Computed properties of Y2AgAl7 (P-4m2)

This crystal was modelled from La2AgAl7 (P-4m2) by replacing La by Y.

Method
We optimised the atoms and lattice with plane-wave r2SCAN in our DFT code, keeping the symmetry. For comparison we relaxed it with PBEsol (our DFT code) and the machine-learned potential PET-MAD-S 1.6.

Computing times, on virtual CPUs of a shared AMD EPYC server
Method | k-points | One run
r2SCAN (our DFT code) | 7×7×3 | 35 s on 1 CPU
PBEsol (our DFT code) | 7×7×3 | 21 s on 1 CPU
r2SCAN+SOC (VASP) | 7×7×3 | not given
OFR2 (VASP) | 7×7×3 | not given
HSE06 (our DFT code) | 7×7×3 | 45 s on 4 CPUs
PET-MAD-S 1.6 | n/a | under 1 s on 1 CPU
One run is the wall time to compute the 10-atom cell from scratch, at fixed geometry with those k-points, plus any analysis of its bands, orbitals and charges, which differs between methods.

The resistivity is only the part that phonons cause in a perfect, ordered crystal, by the Boltzmann equation with harmonic phonons and no thermal expansion. In tests, half of 74 compounds measured 1.1 to 2 times r2SCAN's value, or 1.2 to 2.1 times PBEsol's, in part from their defects. A quarter measured more, carbides often several times as much, and a few about a third less than was computed. The mean over directions is the inverse of the mean conductivity, and is near a polycrystal's value.

Structure
The crystal is tetragonal (P-4m2). Its primitive cell in fractional coordinates:
a, b, c = 4.184, 4.184, 11.225 Å; α, β, γ = 90°, 90°, 90°
Al 0.5 0.5 0
Al 0.5 0.5 0.5
Al 0 0 0.5
Al 0 0.5 0.6413
Al 0.5 0 0.3587
Al 0 0.5 0.8617
Al 0.5 0 0.1383
Ag 0 0 0
Y 0 0.5 0.2533
Y 0.5 0 0.7467

Properties
Formation energy (eV/atom): r2SCAN gives −0.331, PBEsol gives −0.302, PET-MAD-S 1.6 gives −0.324
Volume per atom (Å³): r2SCAN gives 19.65, PBEsol gives 19.33, PET-MAD-S 1.6 gives 19.74
Resistivity from phonons at 300 K (mean over directions), in μΩ cm: r2SCAN gives 44.5, PBEsol gives 43.1
Bulk modulus (GPa): PBEsol gives 81, PET-MAD-S 1.6 gives 75

It has no band gap in r2SCAN. It has none in HSE06 either. RPA@r2SCAN in the program VASP has no result, as it didn't converge within the allowed steps.

Stability
At 0 K, r2SCAN finds no imaginary vibration in a supercell of 180 atoms.